Crystal record: Ca2LiIn3Al4 (P-4m2)

This crystal was derived from Ca2CuGa3Al4 (P-4m2) by replacing Cu by Li, then replacing Ga by In.

Method
We optimised the atoms and lattice with plane-wave r2SCAN in our DFT code, keeping the symmetry. For comparison we relaxed it with PBEsol (VASP) and the machine-learned potential MACE-MPA-0.

Computing times, on virtual CPUs of a shared AMD EPYC server
Method | k-points | One run
r2SCAN (our DFT code) | 8×8×3 | 58 s on 1 CPU
r2SCAN (VASP) | 8×8×3 | not given
PBEsol (VASP) | 8×8×3 | not given
mBEEF (VASP) | 8×8×3 | not given
r2SCAN+rVV10 (our DFT code) | 8×8×3 | 39 s on 1 CPU
HSE06 (our DFT code) | 8×8×3 | 84 s on 6 CPUs
HSE12s (our DFT code) | 8×8×3 | 78 s on 6 CPUs
MACE-MPA-0 | n/a | under 1 s on 1 CPU
One run is the wall time to compute the 10-atom cell from scratch, at fixed geometry with those k-points, plus any analysis of its bands, orbitals and charges, which differs between methods.

The density of states is a broadened average over interpolated bands, and can be 20% or more from the value at the Fermi level itself.

Properties
Property | r2SCAN | PBEsol | MACE-MPA-0
Formation energy (eV/atom) | −0.264 | −0.208 | −0.184
Volume per atom (Å³) | 23.17 | 22.66 | 23.61
Bulk modulus (GPa) | n/a | n/a | 42
Density of states at E_F (states/eV per atom) | 0.20 | 0.23 | n/a

It has no band gap in r2SCAN. It has none in HSE06 or HSE12s either. With 10×10×4 k-points in place of 8×8×3, r2SCAN gives a density of states at E_F of 0.26 states/eV per atom.

Stability
At 0 K, MACE-MPA-0 finds no imaginary vibration in a supercell of 40 atoms.

Structure
The crystal is tetragonal (P-4m2). Its primitive cell in fractional coordinates:
a, b, c = 4.403, 4.403, 11.951 Å; α, β, γ = 90°, 90°, 90°
Al 0.5 0.5 0.5
Al 0 0 0.5
Al 0 0.5 0.8647
Al 0.5 0 0.1353
Ca 0 0.5 0.2429
Ca 0.5 0 0.7571
Li 0 0 0
In 0.5 0.5 0
In 0 0.5 0.6429
In 0.5 0 0.3571